Relaxed structures: Ta3Nb2TiC6

One point defect at a time was put into Ta3Nb2TiC6: C vacancy (site 3 of 6); Ti-on-Nb antisite (site 1 of 2); Ta vacancy (site 3 of 3). The perfect cell has 24 atoms. Its lattice was held, and the atoms relaxed.

A neutral C vacancy (site 3 of 6) in Ta3Nb2TiC6 (P1), 24-atom cell, relaxed in r2SCAN:
23
Lattice="-1.8156 -3.1472 5.1357 1.8156 -3.1472 -5.1357 6.3563 1.5736 5.1363" pbc="T T T"
Nb 0.939 -4.71 -2.547
C 1.849 -3.154 -1.256
C 4.526 -1.572 -1.284
Ta 5.425 -3.138 0.015
Ti 2.689 -1.579 -0.007
C 3.625 -3.15 1.278
C 0.94 -1.574 1.288
C 6.338 -1.574 1.278
Ta 1.822 -3.113 2.601
Ta 4.547 -1.581 2.552
Ta 1.832 -0.041 2.604
Nb 7.239 0.003 2.597
C 5.432 -3.148 3.848
C 2.673 -1.581 3.847
C 0.031 -3.14 3.877
C 5.465 0.006 3.855
Ta 3.609 -3.164 5.141
Ti 0.958 -1.579 5.094
Nb 6.346 -1.523 5.1
Nb 6.351 1.532 5.099
C 1.802 -3.141 6.409
C 4.525 -1.576 6.416
Ta 2.732 -1.564 7.691

A neutral C vacancy (site 3 of 6) in Ta3Nb2TiC6 (P1), 24-atom cell, relaxed in PBEsol (doubtful: it relaxed to a cell whose proportions differ from the given one's by over 8%):
23
Lattice="-1.8048 -3.1283 5.1047 1.8048 -3.1283 -5.1047 6.3168 1.5641 5.1046" pbc="T T T"
C 4.493 -1.563 -1.276
C 1.836 -3.134 -1.247
Ta 5.394 -3.121 0.011
Ti 2.676 -1.568 -0.007
C 3.597 -3.131 1.264
C 0.931 -1.564 1.276
C 6.306 -1.564 1.273
Ta 4.512 -4.684 2.538
Ta 4.515 -1.571 2.536
Ta 1.811 -3.095 2.583
Nb -0.872 -1.556 2.573
Ta 1.82 -0.04 2.586
Nb 7.194 0.003 2.586
C 5.404 -3.129 3.827
C 2.657 -1.571 3.825
C 5.434 0.006 3.832
C 0.029 -3.122 3.855
Ta 3.59 -3.142 5.109
Ti 0.951 -1.568 5.061
Nb 6.306 -1.515 5.069
Nb 6.312 1.522 5.069
C 1.784 -3.122 6.364
C 4.504 -1.567 6.38

A neutral Ti-on-Nb antisite (site 1 of 2) in Ta3Nb2TiC6 (P1), 24-atom cell, relaxed in r2SCAN:
24
Lattice="-1.8156 -3.1472 5.1357 1.8156 -3.1472 -5.1357 6.3563 1.5736 5.1363" pbc="T T T"
Nb 0.907 -4.72 -2.558
Ta 3.63 -3.147 -2.569
Nb 0.907 -1.575 -2.558
C 1.828 -3.147 -1.256
C 4.529 -1.575 -1.281
Ti 2.707 -4.714 -0.005
Ti 0.02 -3.147 -0.001
Ti 2.716 -1.58 -0.003
C 0.928 -4.706 1.271
C 3.626 -3.149 1.275
C 0.929 -1.588 1.271
C 6.338 -1.573 1.279
Ta 1.798 -3.148 2.554
Ta 4.55 -1.574 2.572
C 0.031 -3.148 3.873
C 5.438 -3.131 3.859
C 2.71 -1.572 3.856
C 5.439 -0.016 3.858
Nb -1.792 -3.147 5.136
Ta 3.621 -3.142 5.137
Ta 3.63 -0.005 5.14
C 1.806 -3.146 6.412
C 4.541 -1.574 6.403
Ta 2.724 -1.573 7.696

A neutral Ti-on-Nb antisite (site 1 of 2) in Ta3Nb2TiC6 (P1), 24-atom cell, relaxed in PBEsol (doubtful: it relaxed to a cell whose proportions differ from the given one's by over 8%):
24
Lattice="-1.8048 -3.1283 5.1047 1.8048 -3.1283 -5.1047 6.3168 1.5641 5.1046" pbc="T T T"
Ta 3.604 -3.128 -2.555
Nb 0.906 -4.692 -2.542
Nb 0.905 -1.565 -2.542
C 4.498 -1.566 -1.271
C 1.814 -3.128 -1.244
Ti 2.692 -4.687 -0.004
Ti 0.018 -3.128 -0.001
Ti 2.699 -1.57 -0.002
C 0.92 -4.677 1.259
C 3.599 -3.13 1.262
C 0.921 -1.579 1.259
C 6.304 -1.563 1.273
Ta 1.79 -3.129 2.539
Ta 4.518 -1.564 2.554
C 5.41 -3.112 3.837
C 2.689 -1.563 3.834
C 5.411 -0.017 3.836
C 0.029 -3.129 3.852
Nb -1.784 -3.128 5.105
Ta 3.599 -3.123 5.105
Ta 3.606 -0.005 5.108
C 1.79 -3.127 6.368
C 4.52 -1.565 6.365
Ta 2.707 -1.564 7.65

A neutral Ta vacancy (site 3 of 3) in Ta3Nb2TiC6 (P1), 24-atom cell, relaxed in r2SCAN:
23
Lattice="-1.8156 -3.1472 5.1357 1.8156 -3.1472 -5.1357 6.3563 1.5736 5.1363" pbc="T T T"
Nb 0.965 -4.687 -2.56
Nb 1.004 -1.604 -2.547
C 1.781 -3.144 -1.246
Ta 5.351 -3.151 -0.062
Ti 2.713 -4.72 -0.001
Ti 2.713 -1.575 -0.003
Nb 0.096 0.005 0.059
C 0.914 -4.687 1.263
C 3.612 -3.148 1.265
C 0.909 -1.609 1.259
C 6.35 -1.581 1.288
Ta 4.444 -1.542 2.548
Ta 1.804 -3.149 2.56
C 5.437 -3.152 3.833
C 5.421 0.002 3.839
C 2.753 -4.683 3.887
C 0.045 -3.147 3.882
C 2.747 -1.612 3.884
Nb 6.316 -1.56 5.105
Ta 3.659 -3.16 5.162
C 1.877 -3.149 6.392
C 4.522 -1.564 6.426
Ta 2.677 -1.606 7.699

A neutral Ta vacancy (site 3 of 3) in Ta3Nb2TiC6 (P1), 24-atom cell, relaxed in PBEsol (doubtful: it relaxed to a cell whose proportions differ from the given one's by over 8%):
23
Lattice="-1.8048 -3.1283 5.1047 1.8048 -3.1283 -5.1047 6.3168 1.5641 5.1046" pbc="T T T"
Nb 0.955 -4.663 -2.544
Nb 0.986 -1.589 -2.533
C 1.786 -3.126 -1.241
Ta 5.33 -3.132 -0.053
Ti 2.698 -4.692 -0.001
Ti 2.699 -1.565 -0.002
Nb 0.083 0.004 0.049
C 0.914 -4.668 1.258
C 3.587 -3.13 1.254
C 0.91 -1.589 1.257
C 6.312 -1.57 1.28
Ta 1.795 -3.13 2.547
Ta 4.427 -1.537 2.533
C 5.405 -3.132 3.812
C 5.396 0.002 3.819
C 2.722 -4.664 3.856
C 0.041 -3.127 3.859
C 2.718 -1.594 3.855
Ta 3.634 -3.138 5.127
Nb 6.285 -1.553 5.079
C 1.844 -3.13 6.352
C 4.499 -1.557 6.387
Ta 2.662 -1.593 7.651
